Relaxed structures: La3P2S

Films of La3P2S with (11-20) faces were cut to different thicknesses. Each has the bulk's composition, and bare surfaces. Indices refer to the conventional cell of the ordered crystal (P-3m1). On the cubic axes of the simpler crystal in which P and S aren't told apart, (11-20) is of the type {110}. The in-plane lattice was held at the bulk's, and all atoms relaxed.

La3P2S (P-3m1), relaxed in PBEsol:
{"group": "P-3m1", "cell": {"a": 4.197, "c": 10.23}, "sites": [["La", "1a", 0, 0, 0], ["La", "2d", "1/3", "2/3", 0.33], ["P", "2d", "1/3", "2/3", 0.8292], ["S", "1b", 0, 0, 0.5]]}

La3P2S (P-3m1), relaxed in r2SCAN+SOC:
{"group": "P-3m1", "cell": {"a": 4.255, "c": 10.394}, "sites": [["La", "1a", 0, 0, 0], ["La", "2d", "1/3", "2/3", 0.3282], ["P", "2d", "1/3", "2/3", 0.829], ["S", "1b", 0, 0, 0.5]]}

The (11-20) surface of La3P2S (P-3m1), 4.2 Å film, relaxed in r2SCAN:
12
Lattice="10.3944 0 0 0 7.371 0 0 0 15.0988" pbc="T T F"
S 5.197 3.685 6.545
P 1.791 1.238 6.581
P 8.603 6.133 6.581
La 6.927 1.201 6.745
La 3.468 6.17 6.745
La 0 3.685 6.753
La 0 0 8.346
La 3.468 2.484 8.354
La 6.927 4.887 8.354
P 8.603 2.447 8.518
P 1.791 4.924 8.518
S 5.197 0 8.554

The (11-20) surface of La3P2S (P-3m1), 4.2 Å film, relaxed in PBEsol:
12
Lattice="10.23 0 0 0 7.2701 0 0 0 15.0988" pbc="T T F"
P 1.762 1.222 6.601
S 5.115 3.635 6.559
P 8.468 6.048 6.601
La 6.805 1.189 6.729
La 0 3.635 6.735
La 3.425 6.081 6.729
La 0 0 8.363
La 3.425 2.446 8.37
La 6.805 4.824 8.37
S 5.115 0 8.54
P 8.468 2.413 8.498
P 1.762 4.857 8.498

The (11-20) surface of La3P2S (P-3m1), 4.2 Å film, relaxed in r2SCAN+SOC:
12
Lattice="10.3948 0 0 0 7.3702 0 0 0 15.0988" pbc="T T F"
S 5.197 3.685 6.545
P 1.791 1.238 6.58
P 8.603 6.132 6.58
La 6.927 1.201 6.744
La 3.467 6.169 6.744
La 0 3.685 6.753
La 0 0 8.346
La 3.467 2.484 8.354
La 6.927 4.886 8.354
P 8.603 2.447 8.519
P 1.791 4.923 8.519
S 5.197 0 8.554

The (11-20) surface of La3P2S (P-3m1), 6.3 Å film, relaxed in r2SCAN:
18
Lattice="10.3944 0 0 0 7.371 0 0 0 17.1977" pbc="T T F"
P 1.811 1.198 6.5
P 8.584 6.173 6.5
La 6.962 1.185 6.613
La 0 3.685 6.605
S 5.197 3.685 6.591
La 3.433 6.186 6.613
La 0 0 8.599
S 5.197 0 8.599
La 3.429 2.452 8.599
P 8.649 2.451 8.599
P 1.745 4.92 8.599
La 6.966 4.919 8.599
La 6.962 1.185 10.585
La 0 3.685 10.593
S 5.197 3.685 10.606
La 3.433 6.186 10.585
P 1.811 1.198 10.698
P 8.584 6.173 10.698

The (11-20) surface of La3P2S (P-3m1), 6.3 Å film, relaxed in PBEsol:
18
Lattice="10.23 0 0 0 7.2701 0 0 0 17.1977" pbc="T T F"
P 1.774 1.181 6.526
P 8.456 6.089 6.526
La 6.826 1.183 6.635
La 0 3.635 6.625
S 5.115 3.635 6.605
La 3.404 6.087 6.635
La 0 0 8.599
S 5.115 0 8.599
La 3.381 2.415 8.599
P 8.508 2.416 8.599
P 1.722 4.854 8.599
La 6.849 4.855 8.599
La 6.826 1.183 10.562
La 0 3.635 10.573
S 5.115 3.635 10.593
La 3.404 6.087 10.562
P 1.774 1.181 10.672
P 8.456 6.089 10.672

The (11-20) surface of La3P2S (P-3m1), 6.3 Å film, relaxed in r2SCAN+SOC:
18
Lattice="10.3948 0 0 0 7.3702 0 0 0 17.1977" pbc="T T F"
P 1.81 1.198 6.5
P 8.585 6.172 6.5
La 6.962 1.185 6.612
La 0 3.685 6.607
S 5.197 3.685 6.592
La 3.433 6.185 6.612
La 0 0 8.599
S 5.197 0 8.599
La 3.428 2.451 8.599
P 8.649 2.45 8.599
P 1.746 4.92 8.599
La 6.966 4.919 8.599
La 6.962 1.185 10.585
La 0 3.685 10.591
S 5.197 3.685 10.605
La 3.433 6.185 10.585
P 1.81 1.198 10.698
P 8.585 6.172 10.698

The (11-20) surface of La3P2S (P-3m1), 8.4 Å film, relaxed in r2SCAN:
24
Lattice="10.3944 0 0 0 7.371 0 0 0 19.2965" pbc="T T F"
P 1.819 1.206 6.498
P 8.575 6.165 6.498
La 0 3.685 6.636
S 5.197 3.685 6.559
La 6.952 1.19 6.653
La 3.443 6.181 6.653
La 0 0 8.492
La 3.437 2.456 8.514
P 8.643 2.459 8.521
P 1.751 4.912 8.521
La 6.958 4.915 8.514
S 5.197 0 8.566
S 5.197 3.685 10.73
P 1.751 1.227 10.775
La 6.958 1.23 10.782
La 0 3.685 10.805
La 3.437 6.141 10.782
P 8.643 6.144 10.775
La 3.443 2.496 12.644
La 6.952 4.875 12.644
La 0 0 12.66
S 5.197 0 12.737
P 8.575 2.48 12.799
P 1.819 4.891 12.799

The (11-20) surface of La3P2S (P-3m1), 8.4 Å film, relaxed in PBEsol:
24
Lattice="10.23 0 0 0 7.2701 0 0 0 19.2965" pbc="T T F"
P 1.787 1.19 6.546
P 8.443 6.08 6.546
S 5.115 3.635 6.587
La 6.825 1.188 6.684
La 0 3.635 6.66
La 3.405 6.082 6.684
La 0 0 8.521
La 3.398 2.421 8.548
P 8.51 2.428 8.543
P 1.72 4.842 8.543
La 6.832 4.849 8.548
S 5.115 0 8.58
La 6.832 1.214 10.749
S 5.115 3.635 10.717
La 3.398 6.056 10.749
P 1.72 1.207 10.754
La 0 3.635 10.776
P 8.51 6.063 10.754
La 0 0 12.636
La 3.405 2.447 12.613
La 6.825 4.823 12.613
S 5.115 0 12.709
P 8.443 2.445 12.75
P 1.787 4.825 12.75

The (11-20) surface of La3P2S (P-3m1), 8.4 Å film, relaxed in r2SCAN+SOC:
24
Lattice="10.3948 0 0 0 7.3702 0 0 0 19.2965" pbc="T T F"
P 1.819 1.206 6.497
P 8.576 6.165 6.497
La 0 3.685 6.637
S 5.197 3.685 6.562
La 6.953 1.19 6.653
La 3.442 6.18 6.653
La 0 0 8.493
La 3.435 2.455 8.514
P 8.644 2.459 8.523
P 1.751 4.911 8.523
La 6.959 4.915 8.514
S 5.197 0 8.565
S 5.197 3.685 10.731
P 1.751 1.226 10.774
La 6.959 1.23 10.782
La 0 3.685 10.804
La 3.435 6.14 10.782
P 8.644 6.144 10.774
La 3.442 2.495 12.644
La 6.953 4.875 12.644
La 0 0 12.66
S 5.197 0 12.735
P 8.576 2.479 12.799
P 1.819 4.891 12.799

The (11-20) surface of La3P2S (P-3m1), 10.5 Å film, relaxed in r2SCAN:
30
Lattice="10.3944 0 0 0 7.371 0 0 0 21.3953" pbc="T T F"
P 1.826 1.204 6.482
P 8.569 6.167 6.482
La 6.956 1.188 6.635
La 0 3.685 6.615
S 5.197 3.685 6.591
La 3.438 6.183 6.635
La 0 0 8.524
La 3.418 2.448 8.542
P 8.642 2.456 8.522
P 1.753 4.915 8.522
La 6.976 4.923 8.542
S 5.197 0 8.559
P 1.761 1.218 10.698
La 6.968 1.219 10.698
La 0 3.685 10.698
S 5.197 3.685 10.698
La 3.426 6.152 10.698
P 8.633 6.153 10.698
S 5.197 0 12.836
La 0 0 12.871
La 3.418 2.448 12.854
P 8.642 2.456 12.874
P 1.753 4.915 12.874
La 6.976 4.923 12.854
La 6.956 1.188 14.76
La 0 3.685 14.78
S 5.197 3.685 14.805
La 3.438 6.183 14.76
P 1.826 1.204 14.914
P 8.569 6.167 14.914

The (11-20) surface of La3P2S (P-3m1), 10.5 Å film, relaxed in PBEsol:
30
Lattice="10.23 0 0 0 7.2701 0 0 0 21.3953" pbc="T T F"
P 1.796 1.188 6.54
P 8.434 6.082 6.54
S 5.115 3.635 6.633
La 6.824 1.185 6.679
La 0 3.635 6.655
La 3.406 6.085 6.679
La 0 0 8.556
S 5.115 0 8.588
La 3.377 2.413 8.583
P 8.504 2.423 8.552
P 1.726 4.847 8.552
La 6.853 4.857 8.583
P 1.725 1.199 10.698
La 6.839 1.205 10.698
La 0 3.635 10.698
S 5.115 3.635 10.698
La 3.391 6.065 10.698
P 8.505 6.071 10.698
La 0 0 12.839
S 5.115 0 12.807
La 3.377 2.413 12.812
P 8.504 2.423 12.844
P 1.726 4.847 12.844
La 6.853 4.857 12.812
La 6.824 1.185 14.716
La 0 3.635 14.74
La 3.406 6.085 14.716
S 5.115 3.635 14.762
P 1.796 1.188 14.855
P 8.434 6.082 14.855

The (11-20) surface of La3P2S (P-3m1), 10.5 Å film, relaxed in r2SCAN+SOC:
30
Lattice="10.3948 0 0 0 7.3702 0 0 0 21.3953" pbc="T T F"
P 1.826 1.204 6.482
P 8.569 6.167 6.482
La 6.956 1.188 6.635
La 0 3.685 6.615
S 5.197 3.685 6.591
La 3.438 6.182 6.635
La 0 0 8.524
La 3.418 2.447 8.542
P 8.642 2.456 8.522
P 1.753 4.915 8.522
La 6.977 4.923 8.542
S 5.197 0 8.559
P 1.761 1.218 10.698
La 6.969 1.22 10.698
La 0 3.685 10.698
S 5.197 3.685 10.698
La 3.426 6.151 10.698
P 8.633 6.152 10.698
S 5.197 0 12.836
La 0 0 12.872
La 3.418 2.447 12.854
P 8.642 2.456 12.873
P 1.753 4.915 12.873
La 6.977 4.923 12.854
La 6.956 1.188 14.76
La 0 3.685 14.78
S 5.197 3.685 14.804
La 3.438 6.182 14.76
P 1.826 1.204 14.914
P 8.569 6.167 14.914
